Computed properties of Mn2Co3Pt3 (P4mm)

This crystal was built from Fe2Co3Ni3 (P4mm; itself made from Ni3Fe by substitution) by replacing Ni by Pt, then replacing Fe by Mn.

PBEsol: plane-wave DFT (VASP), gave the structure
MACE-MPA-0: machine-learned potential, relaxed for itself

Computing times, on virtual CPUs of a shared server
Method | k-points | One run
PBEsol (VASP) | 10×10×5 | 2.1 min on 6 CPUs
MACE-MPA-0 | n/a | under 1 s on 1 CPU
One run is the wall time to compute the 8-atom cell from scratch, at fixed geometry with those k-points, plus any analysis of its bands, orbitals and charges, which differs between methods.

The density of states is a broadened average over interpolated bands, and can be 20% or more from the value at the Fermi level itself. The formation energy's elemental references include antiferromagnetic fcc Mn. Bulk Mn2Co3Pt3 was computed with parallel spins. At its relaxed geometry under PBEsol, one antiparallel start ends within 15 meV per magnetic atom, so the true order is left open.

The crystal is tetragonal (P4mm). Its primitive cell in extended XYZ format, in Å:
8
Lattice="3.7448 0 0 0 0 -3.7448 0 7.144 0" pbc="T T T"
Mn 0 6.974 0
Mn 0 3.718 0
Co 1.872 3.725 -1.872
Co 1.872 5.258 0
Co 0 5.258 -1.872
Pt 1.872 7.01 -1.872
Pt 1.872 1.889 0
Pt 0 1.889 -1.872

At 0 K, MACE-MPA-0 finds no imaginary vibration in a supercell of 32 atoms.

Property | PBEsol | MACE-MPA-0
Formation energy (eV/atom) | −0.097 | −0.176
Spin moment per atom (μB) | 1.23 | n/a
Volume per atom (Å³) | 12.52 | 13.54
Bulk modulus (GPa) | n/a | 205
Density of states at E_F (states/eV per atom) | 1.37 | n/a

It has no band gap in PBEsol, and the states at the Fermi level are mainly Co d, Mn d and Pt d. Local-orbital PBE in the program CP2K has no result, as it didn't converge within the allowed steps.